Hexagonal Mg3Mn3Al7 from first principles

The starting structure is that of Mn3Al10 (P63/mmc), with the Al on one of its sites replaced by Mg.

VASP relaxed the atoms and the lattice in PBE, with PBE PAW potentials (Mg, Al, Mn_pv), a 520 eV cutoff, Gaussian smearing of 0.1 eV and 4×4×4 k-points along the computed cell's own vectors. The spins are collinear and spin–orbit coupling is left out, so no moment has an orbital part. An atom's moment is the part within a sphere round it, so the atoms' moments needn't add up to the cell's. In a test, such moments on V to Ni lay typically 0.2 to 0.4 μB from measured ordered moments. In a test, a search of spin orders like the one below ended with antiparallel spins for three in four known antiferromagnets, and with parallel ones for seven in eight ferromagnets.

Computing times, on virtual CPUs of a shared Intel Xeon server
Method | k-points | Work | Runs | Total CPU time
PBE (VASP) | 4×4×4 | 1 cell of 26 atoms, relaxed | 8 | 18 h
A total includes any relaxation, mostly from another method's geometry, and further runs for band edges, spin states, other properties or references, whose cells and meshes can differ.

The PBE formation energy is against the pure elements, each relaxed by the same method, and has no fitted corrections. In a test on known compounds, such values lay typically 0.05 eV per atom from measured enthalpies, and over 0.18 in one case of ten. It doesn't show whether the crystal is stable against other compounds.

Net spin moment of the 26-atom cell: PBE gives 0.00 μB
Formation energy: PBE gives −0.060 eV/atom
Volume: PBE gives 16.25 Å³ per atom

In PBE the state given has antiparallel spins that cancel, and no gap or one of under 0.1 eV. Its spins started with sizes of 4 μB on Mn. The crystal was first relaxed from a start with parallel spins, and two other patterns of signs were then tried at that geometry. The lower lay 49 meV per atom of Mn below the first state, so it was relaxed in its turn and is the one given. The first had parallel spins, with a net moment of 9.13 μB for this cell. An order that wasn't tried may lie lower. The relaxation kept the symmetry of the atoms and their starting spins. Any distortions of under 0.02 Å were then averaged out.

The crystal is hexagonal (P63/mmc). Its 26-atom cell in extended XYZ format, in Å:
26
Lattice="7.841 0 0 -3.9205 6.7905 0 0 0 7.9357" pbc="T T T"
Mg 0 6.231 1.984
Mg 2.445 3.115 5.952
Mg 5.396 3.115 5.952
Mg -1.475 3.675 1.984
Mg 1.475 3.675 1.984
Mg 3.921 0.56 5.952
Al 0 0 0
Al 0 0 3.968
Al 0 2.671 7.461
Al 5.528 1.336 3.493
Al 2.313 1.336 3.493
Al 1.607 5.455 7.461
Al -1.607 5.455 7.461
Al 3.921 4.119 0.475
Al 5.528 1.336 0.475
Al 3.921 4.119 3.493
Al 2.313 1.336 0.475
Al 1.607 5.455 4.442
Al 0 2.671 4.442
Al -1.607 5.455 4.442
Mn 0 1.47 1.984
Mn 6.568 0.735 5.952
Mn 1.273 0.735 5.952
Mn 2.648 6.056 1.984
Mn -2.648 6.056 1.984
Mn 3.921 5.321 5.952

Spin moments in μB, in the same order of atoms:
PBE: −0.01 0.01 0.01 −0.01 −0.01 0.01 0.00 0.00 0.00 0.00 0.00 0.00 0.00 0.00 0.00 0.00 0.00 0.00 0.00 0.00 1.87 −1.87 −1.87 1.87 1.87 −1.87